Relaxed structures: ScInN2

In ScInN2, every Sc atom was replaced by Y or Lu. Each began in the structure of ScInN2, and the atoms and the lattice relaxed within its symmetry.

ScInN2 (I41/amd), relaxed in LDA (GPAW):
{"group": "I4_1/amd", "origin": 2, "cell": {"a": 4.531, "c": 8.98}, "sites": [["In", "4b", 0, 0.25, 0.375], ["N", "8e", 0, 0.25, 0.1184], ["Sc", "4a", 0, 0.25, 0.875]]}

YInN2 (I41/amd), relaxed in LDA (GPAW):
{"group": "I4_1/amd", "origin": 2, "cell": {"a": 4.782, "c": 9.162}, "sites": [["In", "4b", 0, 0.25, 0.375], ["N", "8e", 0, 0.25, 0.1285], ["Y", "4a", 0, 0.25, 0.875]]}

LuInN2 (I41/amd), relaxed in LDA (GPAW):
{"group": "I4_1/amd", "origin": 2, "cell": {"a": 4.686, "c": 9.132}, "sites": [["In", "4b", 0, 0.25, 0.375], ["Lu", "4a", 0, 0.25, 0.875], ["N", "8e", 0, 0.25, 0.1252]]}

YInN2 (I41/amd), held on the lattice of ScInN2, relaxed in LDA (GPAW):
{"group": "I4_1/amd", "origin": 2, "cell": {"a": 4.531, "c": 8.98}, "sites": [["In", "4b", 0, 0.25, 0.375], ["N", "8e", 0, 0.25, 0.1275], ["Y", "4a", 0, 0.25, 0.875]]}
